Relaxed structures: ZrSn2

In ZrSn2, every Sn atom was replaced by Al, Ga or Sb. Each began in the structure of ZrSn2, and the atoms and the lattice relaxed within its symmetry.

ZrSn2 (Fddd), relaxed in PBE (VASP):
{"group": "Fddd", "origin": 2, "cell": {"a": 5.722, "b": 9.688, "c": 10.019}, "sites": [["Sn", "16f", 0.125, 0.2948, 0.125], ["Zr", "8b", 0.125, 0.125, 0.625]]}

ZrSn2 (Fddd), relaxed in PBEsol (SIESTA):
{"group": "Fddd", "origin": 2, "cell": {"a": 5.653, "b": 9.57, "c": 9.953}, "sites": [["Sn", "16f", 0.125, 0.2945, 0.125], ["Zr", "8b", 0.125, 0.125, 0.625]]}

ZrAl2 (Fddd), unstable to distortion according to a learned potential, relaxed in PBEsol (SIESTA):
{"group": "Fddd", "origin": 2, "cell": {"a": 5.531, "b": 8.269, "c": 9.738}, "sites": [["Al", "16f", 0.125, 0.2839, 0.125], ["Zr", "8b", 0.125, 0.125, 0.625]]}

ZrGa2 (Fddd), unstable to distortion according to a learned potential, relaxed in PBE (VASP):
{"group": "Fddd", "origin": 2, "cell": {"a": 5.649, "b": 8.2, "c": 9.721}, "sites": [["Ga", "16f", 0.125, 0.282, 0.125], ["Zr", "8b", 0.125, 0.125, 0.625]]}

ZrGa2 (Fddd), unstable to distortion according to a learned potential, relaxed in PBEsol (SIESTA):
{"group": "Fddd", "origin": 2, "cell": {"a": 5.571, "b": 8.111, "c": 9.606}, "sites": [["Ga", "16f", 0.125, 0.282, 0.125], ["Zr", "8b", 0.125, 0.125, 0.625]]}

ZrSb2 (Fddd), relaxed in PBE (VASP):
{"group": "Fddd", "origin": 2, "cell": {"a": 5.627, "b": 9.392, "c": 10.677}, "sites": [["Sb", "16f", 0.125, 0.2946, 0.125], ["Zr", "8b", 0.125, 0.125, 0.625]]}

ZrSb2 (Fddd), relaxed in PBEsol (SIESTA):
{"group": "Fddd", "origin": 2, "cell": {"a": 5.579, "b": 9.321, "c": 10.61}, "sites": [["Sb", "16f", 0.125, 0.2947, 0.125], ["Zr", "8b", 0.125, 0.125, 0.625]]}

ZrGa2 (Fddd), held on the lattice of ZrSn2, relaxed in PBE (VASP):
{"group": "Fddd", "origin": 2, "cell": {"a": 5.721, "b": 9.688, "c": 10.019}, "sites": [["Ga", "16f", 0.125, 0.3074, 0.125], ["Zr", "8b", 0.125, 0.125, 0.625]]}

ZrGa2 (Fddd), held on the lattice of ZrSn2, relaxed in PBEsol (SIESTA):
{"group": "Fddd", "origin": 2, "cell": {"a": 5.653, "b": 9.569, "c": 9.953}, "sites": [["Ga", "16f", 0.125, 0.305, 0.125], ["Zr", "8b", 0.125, 0.125, 0.625]]}
